Relaxed structures: Zr5Te4

In Zr5Te4, one Te atom in 12 was replaced by B or N. All runs used one cell of 27 atoms, in which the atoms and the lattice relaxed.

B substituting for Te in Zr5Te4 (I4/m), 1 in 12, relaxed in r2SCAN:
27
Lattice="5.4902 5.4037 5.7578 -5.4798 5.392 5.7578 -5.4902 -5.4037 5.7578" pbc="T T T"
Te -3.09 -0.595 3.839
Zr -0.123 -0.03 3.839
Te -0.612 3.028 3.839
Zr 1.546 1.991 5.578
Te 2.487 4.816 5.709
Zr -2.081 1.395 5.785
Te -4.829 2.398 5.819
Zr -5.459 5.395 5.786
Te -0.509 3.043 7.636
Te -3.004 -0.588 7.726
Zr -6.897 3.311 7.661
Zr 3.41 6.799 7.65
Zr -3.944 -3.413 7.857
Zr -3.29 4.134 7.886
Zr -8.876 -1.423 9.596
Zr -2.047 1.465 9.596
Zr 1.459 2.057 9.596
Te -4.885 2.351 9.596
B -3.28 5.9 9.596
Zr -1.371 8.625 9.596
Zr -3.29 4.134 11.307
Te -7.916 0.572 11.547
Zr -6.897 3.311 11.531
Te -0.509 3.043 11.557
Te -4.829 2.398 13.374
Zr -5.459 5.395 13.407
Te -2.426 5.975 13.403

B substituting for Te in Zr5Te4 (I4/m), 1 in 12, relaxed in PBEsol:
27
Lattice="5.4344 5.3131 5.6543 -5.4119 5.2892 5.6543 -5.4344 -5.3131 5.6543" pbc="T T T"
Te -3.069 -0.547 3.77
Zr -0.098 -0.026 3.77
Te -0.572 3.022 3.77
Zr 1.514 1.969 5.517
Te 2.443 4.743 5.609
Zr -2.038 1.399 5.691
Te -4.798 2.295 5.71
Zr -5.39 5.289 5.661
Te -0.483 3.044 7.514
Zr -6.821 3.245 7.536
Zr 3.397 6.713 7.502
Te -2.992 -0.57 7.584
Zr -3.92 -3.344 7.676
Zr -3.275 4.017 7.699
Zr -8.778 -1.43 9.424
Zr -2.012 1.445 9.424
Zr 1.462 2.031 9.424
Te -4.833 2.259 9.424
B -3.206 5.824 9.424
Zr -1.381 8.411 9.424
Zr -3.275 4.017 11.149
Te -7.792 0.53 11.33
Te -0.483 3.044 11.334
Zr -6.821 3.245 11.312
Te -4.798 2.295 13.138
Zr -5.39 5.289 13.187
Te -2.358 5.843 13.172

B substituting for Te in Zr5Te4 (I4/m), 1 in 12, relaxed in HISS:
27
Lattice="5.471 5.3749 5.6901 -5.459 5.3616 5.6901 -5.471 -5.3749 5.6901" pbc="T T T"
Te -3.066 -0.588 3.793
Zr -0.124 -0.028 3.793
Te -0.606 3.008 3.793
Zr 1.551 1.987 5.509
Te 2.483 4.803 5.641
Zr -2.094 1.411 5.721
Zr -5.438 5.366 5.727
Te -4.823 2.384 5.75
Te -0.488 3.021 7.541
Te -2.988 -0.572 7.636
Zr -6.885 3.276 7.562
Zr 3.377 6.785 7.556
Zr -3.92 -3.388 7.768
Zr -3.257 4.099 7.798
Zr -8.832 -1.44 9.483
Zr -2.048 1.476 9.483
Zr 1.471 2.054 9.483
Te -4.878 2.344 9.483
B -3.281 5.857 9.483
Zr -1.372 8.574 9.483
Zr -3.257 4.099 11.169
Te -7.895 0.555 11.41
Te -0.488 3.021 11.426
Zr -6.885 3.276 11.405
Te -4.823 2.384 13.216
Zr -5.438 5.366 13.24
Te -2.424 5.93 13.247

B substituting for Te in Zr5Te4 (I4/m), 1 in 12, relaxed in HSE06:
27
Lattice="5.4819 5.383 5.6883 -5.4626 5.3623 5.6883 -5.4819 -5.383 5.6883" pbc="T T T"
Te -3.077 -0.585 3.792
Zr -0.124 -0.028 3.792
Te -0.6 3.018 3.792
Zr 1.552 1.989 5.512
Te 2.484 4.808 5.641
Zr -2.087 1.411 5.722
Te -4.83 2.371 5.743
Zr -5.439 5.367 5.719
Te -0.488 3.034 7.542
Te -2.998 -0.575 7.632
Zr -6.886 3.279 7.562
Zr 3.395 6.794 7.551
Zr -3.93 -3.394 7.761
Zr -3.272 4.092 7.779
Zr -8.846 -1.441 9.481
Zr -2.046 1.472 9.481
Zr 1.474 2.059 9.481
Te -4.879 2.333 9.481
B -3.287 5.854 9.481
Zr -1.363 8.585 9.481
Zr -3.272 4.092 11.182
Te -7.896 0.551 11.406
Te -0.488 3.034 11.419
Zr -6.886 3.279 11.399
Te -4.83 2.371 13.218
Zr -5.439 5.367 13.242
Te -2.414 5.934 13.244

N substituting for Te in Zr5Te4 (I4/m), 1 in 12, relaxed in r2SCAN:
27
Lattice="5.5103 5.438 5.6785 -5.4893 5.4168 5.6785 -5.5103 -5.438 5.6785" pbc="T T T"
Zr 1.622 1.913 2.189
Te -3.137 -0.628 3.786
Zr -0.202 -0.045 3.786
Te -0.585 3.029 3.786
Zr 1.622 1.913 5.382
Te 2.468 4.865 5.645
Zr -2.114 1.407 5.674
Te -4.813 2.458 5.732
Zr -5.449 5.445 5.736
Te -0.502 3.038 7.504
Zr -6.924 3.318 7.526
Te -3.042 -0.573 7.604
Zr 3.396 6.845 7.575
Zr -3.296 4.196 7.848
Zr -8.84 -1.415 9.464
Zr -2.096 1.514 9.464
Zr 1.472 2.054 9.464
Te -4.926 2.345 9.464
N -3.465 5.732 9.464
Zr -1.295 8.841 9.464
Zr -3.296 4.196 11.08
Te -7.882 0.564 11.408
Te -0.502 3.038 11.424
Zr -6.924 3.318 11.402
Te -4.813 2.458 13.196
Zr -5.449 5.445 13.192
Te -2.371 6.002 13.199

N substituting for Te in Zr5Te4 (I4/m), 1 in 12, relaxed in PBEsol:
27
Lattice="5.4364 5.3611 5.5758 -5.4151 5.3396 5.5758 -5.4364 -5.3611 5.5758" pbc="T T T"
Zr 1.592 1.894 2.123
Te -3.121 -0.581 3.717
Zr -0.189 -0.036 3.717
Te -0.565 3.019 3.717
Zr 1.592 1.894 5.311
Te 2.4 4.795 5.544
Zr -2.079 1.405 5.587
Te -4.771 2.388 5.635
Zr -5.374 5.364 5.619
Te -0.471 3.023 7.374
Zr -6.845 3.275 7.406
Zr 3.357 6.766 7.423
Te -3.036 -0.566 7.466
Zr -3.257 4.121 7.688
Zr -8.727 -1.41 9.293
Zr -2.054 1.475 9.293
Zr 1.477 2.034 9.293
Te -4.86 2.284 9.293
N -3.386 5.667 9.293
Zr -1.294 8.698 9.293
Zr -3.257 4.121 10.898
Te -7.741 0.537 11.19
Te -0.471 3.023 11.212
Zr -6.845 3.275 11.18
Te -4.771 2.388 12.951
Zr -5.374 5.364 12.967
Te -2.305 5.898 12.972

N substituting for Te in Zr5Te4 (I4/m), 1 in 12, relaxed in HISS:
27
Lattice="5.4814 5.4188 5.6123 -5.4577 5.3947 5.6123 -5.4814 -5.4188 5.6123" pbc="T T T"
Zr 1.619 1.913 2.161
Te -3.114 -0.62 3.742
Zr -0.202 -0.043 3.742
Te -0.581 2.999 3.742
Zr 1.619 1.913 5.322
Zr -2.125 1.414 5.612
Te 2.458 4.856 5.577
Te -4.795 2.459 5.664
Zr -5.416 5.426 5.677
Te -0.482 3.016 7.408
Zr -6.903 3.29 7.433
Te -3.023 -0.563 7.518
Zr 3.357 6.832 7.483
Zr -3.256 4.176 7.758
Zr -8.779 -1.426 9.354
Zr -2.09 1.523 9.354
Zr 1.482 2.057 9.354
Te -4.901 2.349 9.354
N -3.457 5.691 9.354
Zr -1.299 8.799 9.354
Zr -3.256 4.176 10.95
Te -7.833 0.549 11.269
Te -0.482 3.016 11.3
Zr -6.903 3.29 11.275
Te -4.795 2.459 13.043
Zr -5.416 5.426 13.031
Te -2.352 5.968 13.052

N substituting for Te in Zr5Te4 (I4/m), 1 in 12, relaxed in HSE06:
27
Lattice="5.486 5.4169 5.612 -5.4658 5.3965 5.612 -5.486 -5.4169 5.612" pbc="T T T"
Zr 1.612 1.91 2.156
Te -3.123 -0.615 3.741
Zr -0.199 -0.041 3.741
Te -0.583 3.009 3.741
Zr 1.612 1.91 5.327
Zr -2.122 1.413 5.615
Te 2.453 4.851 5.575
Te -4.803 2.448 5.666
Zr -5.424 5.426 5.672
Te -0.484 3.024 7.413
Zr -6.908 3.298 7.436
Te -3.033 -0.566 7.519
Zr 3.364 6.83 7.48
Zr -3.269 4.179 7.754
Zr -8.793 -1.423 9.353
Zr -2.091 1.516 9.353
Zr 1.483 2.055 9.353
Te -4.906 2.344 9.353
N -3.448 5.708 9.353
Zr -1.299 8.795 9.353
Zr -3.269 4.179 10.953
Te -7.837 0.552 11.265
Te -0.484 3.024 11.294
Zr -6.908 3.298 11.27
Te -4.803 2.448 13.04
Zr -5.424 5.426 13.035
Te -2.351 5.969 13.054
